Relaxed structures: Ga3Sb2P

The amount of Te in Ga3Sb2P was varied, by putting it in place of one P atom in cells of 54 and 30 atoms. In each cell the atoms and the lattice relaxed.

Te substituting for P in Ga3Sb2P (Imm2), 11.1% Te, relaxed in r2SCAN:
{"group": "Imm2", "cell": {"a": 12.552, "b": 12.703, "c": 17.711}, "sites": [["Ga", "2a", 0, 0, 0.321], ["Ga", "2a", 0, 0, 0.654], ["Ga", "2a", 0, 0, 0.99], ["Ga", "4c", 0.1517, 0.5, 0.1716], ["Ga", "4c", 0.1533, 0.5, 0.5058], ["Ga", "4c", 0.1702, 0.5, 0.8309], ["Ga", "4d", 0, 0.3104, 0.9967], ["Ga", "4d", 0, 0.3334, 0.321], ["Ga", "4d", 0, 0.3338, 0.6538], ["Ga", "8e", 0.1524, 0.1683, 0.505], ["Ga", "8e", 0.153, 0.1662, 0.173], ["Ga", "8e", 0.1553, 0.1649, 0.8388], ["P", "2b", 0, 0.5, 0.2508], ["P", "2b", 0, 0.5, 0.5841], ["P", "4d", 0, 0.1601, 0.9157], ["P", "4d", 0, 0.1667, 0.2513], ["P", "4d", 0, 0.167, 0.5841], ["Sb", "4c", 0.1607, 0, 0.418], ["Sb", "4c", 0.1652, 0, 0.7485], ["Sb", "4c", 0.1652, 0, 0.0841], ["Sb", "8e", 0.1638, 0.3343, 0.4165], ["Sb", "8e", 0.1648, 0.3302, 0.7487], ["Sb", "8e", 0.1672, 0.3317, 0.0847], ["Te", "2b", 0, 0.5, 0.9201]]}

Te substituting for P in Ga3Sb2P (Imm2), 11.1% Te, relaxed in PBEsol:
{"group": "Imm2", "cell": {"a": 12.542, "b": 12.612, "c": 17.682}, "sites": [["Ga", "2a", 0, 0, 0.3215], ["Ga", "2a", 0, 0, 0.6545], ["Ga", "2a", 0, 0, 0.9902], ["Ga", "4c", 0.1515, 0.5, 0.1719], ["Ga", "4c", 0.1532, 0.5, 0.506], ["Ga", "4c", 0.1699, 0.5, 0.8309], ["Ga", "4d", 0, 0.3104, 0.9972], ["Ga", "4d", 0, 0.3334, 0.3216], ["Ga", "4d", 0, 0.3339, 0.6543], ["Ga", "8e", 0.1522, 0.1685, 0.5051], ["Ga", "8e", 0.1528, 0.1661, 0.173], ["Ga", "8e", 0.155, 0.1648, 0.8389], ["P", "2b", 0, 0.5, 0.2509], ["P", "2b", 0, 0.5, 0.584], ["P", "4d", 0, 0.1601, 0.9155], ["P", "4d", 0, 0.1667, 0.2512], ["P", "4d", 0, 0.167, 0.5841], ["Sb", "4c", 0.1608, 0, 0.4179], ["Sb", "4c", 0.1653, 0, 0.0837], ["Sb", "4c", 0.1654, 0, 0.7481], ["Sb", "8e", 0.1642, 0.3344, 0.4162], ["Sb", "8e", 0.165, 0.3299, 0.7483], ["Sb", "8e", 0.1677, 0.3319, 0.0845], ["Te", "2b", 0, 0.5, 0.9201]]}

Te substituting for P in Ga3Sb2P (Imm2), 20% Te, relaxed in r2SCAN:
30
Lattice="2.9457 8.9939 -0.1023 2.9457 0.1023 -8.9939 -5.8963 6.0658 -6.0658" pbc="T T T"
P -1.492 10.746 -13.71
Ga -0.112 12.024 -12.256
Ga 0.048 6.106 -12.087
Sb 1.479 10.625 -10.672
Te -1.555 7.612 -10.576
Sb -1.5 13.597 -10.615
Sb 1.514 4.604 -10.515
Ga 3.173 6.164 -9.127
Ga 0.048 9.123 -9.07
Ga -0.105 3.218 -8.931
Ga -2.838 5.871 -8.835
Sb -4.445 7.548 -7.567
Sb 1.514 7.551 -7.568
Sb -1.498 10.633 -7.567
Sb 1.424 1.601 -7.513
P -1.469 4.493 -7.456
Ga 3.039 3.288 -6.252
Ga -0.105 5.967 -6.181
Ga 0.224 12.007 -6.079
Ga -3.058 9.19 -5.994
Ga 2.872 9.187 -5.94
Sb -1.498 13.495 -4.705
Sb 1.424 4.549 -4.565
Sb -1.466 7.606 -4.595
P 1.452 10.514 -4.587
Ga -0.074 2.874 -3.157
Ga 0.227 9.024 -3.096
Ga 2.831 6.137 -2.956
P 1.463 7.536 -1.608
Ga 2.831 8.884 -0.21

Te substituting for P in Ga3Sb2P (Imm2), 20% Te, relaxed in PBEsol:
30
Lattice="2.9456 8.9507 -0.05 2.9456 0.05 -8.9507 -5.9036 6.0047 -6.0047" pbc="T T T"
P -1.496 10.609 -13.576
Ga -0.119 11.89 -12.131
Ga 0.043 6.004 -11.996
Sb 1.487 10.517 -10.56
Te -1.547 7.518 -10.485
Sb -1.5 13.47 -10.5
Sb 1.527 4.517 -10.439
Ga 3.164 6.078 -9.045
Ga 0.043 9.029 -8.97
Ga -0.112 3.156 -8.874
Ga -2.874 5.795 -8.762
Sb 1.426 1.541 -7.477
Sb -4.446 7.483 -7.486
Sb 1.527 7.472 -7.483
Sb -1.497 10.542 -7.472
P -1.465 4.437 -7.404
Ga 3.002 3.235 -6.201
Ga -0.112 5.907 -6.123
Ga 0.209 11.923 -5.989
Ga -3.065 9.114 -5.906
Ga 2.863 9.113 -5.857
Sb -1.497 13.406 -4.608
Sb 1.426 4.51 -4.508
Sb -1.458 7.543 -4.533
P 1.449 10.443 -4.509
Ga -0.083 2.84 -3.129
Ga 0.215 8.962 -3.029
Ga 2.831 6.095 -2.904
P 1.468 7.49 -1.557
Ga 2.831 8.838 -0.161
